Crystal record: Mo2Nb2CN3 (Pmm2)

This crystal was built from Ta2Nb2CN3 (Pmm2; itself made from TaN by substitution) by replacing Ta by Mo.

We optimised the atoms and lattice with plane-wave r2SCAN in our DFT code, keeping the symmetry. For comparison we relaxed it with PBEsol (our DFT code) and the machine-learned potential PET-OMat-S.

Computing times, on virtual CPUs of a shared AMD EPYC server
Method | k-points | One run
r2SCAN (our DFT code) | 14×14×4 | 2.1 min on 1 CPU
PBEsol (our DFT code) | 14×14×4 | 77 s on 1 CPU
MGGAC (VASP) | 14×14×4 | not given
SCAN (VASP) | 14×14×4 | not given
HSE06 (our DFT code) | 11×11×3 | 59 s on 4 CPUs
PET-OMat-S | n/a | under 1 s on 1 CPU
One run is the wall time to compute the 8-atom cell from scratch, at fixed geometry with those k-points, plus any analysis of its bands, orbitals and charges, which differs between methods.

The formation energy's elemental references include diamond-cubic C. The resistivity is only the part that phonons cause in a perfect, ordered crystal, by the Boltzmann equation with harmonic phonons and no thermal expansion. In tests, half of 74 compounds measured 1.1 to 2 times r2SCAN's value, or 1.2 to 2.1 times PBEsol's, in part from their defects. A quarter measured more, carbides often several times as much, and a few about a third less than was computed. The mean over directions is the inverse of the mean conductivity, and is near a polycrystal's value.

The crystal is orthorhombic (Pmm2). Its primitive cell in extended XYZ format, in Å:
8
Lattice="2.8411 0 0 0 2.9242 0 0 0 10.1221" pbc="T T T"
C 0 1.462 5.909
N 0 1.462 0.846
N 0 0 3.402
N 0 0 8.399
Nb 1.421 0 10.1
Nb 1.421 1.462 2.556
Mo 1.421 0 5.085
Mo 1.421 1.462 7.565

At 0 K, r2SCAN finds no imaginary vibration in a supercell of 320 atoms.

Method | Formation energy (eV/atom) | Volume per atom (Å³) | Resistivity from phonons at 300 K (mean over directions), in μΩ cm | Bulk modulus (GPa)
r2SCAN | −0.866 | 10.51 | 17.3 | n/a
PBEsol | −0.889 | 10.32 | 15.4 | 359
PET-OMat-S | −0.753 | 10.68 | n/a | 333

It has no band gap in r2SCAN, and the states at the Fermi level are mainly Mo d and Nb d. It has none in HSE06 either.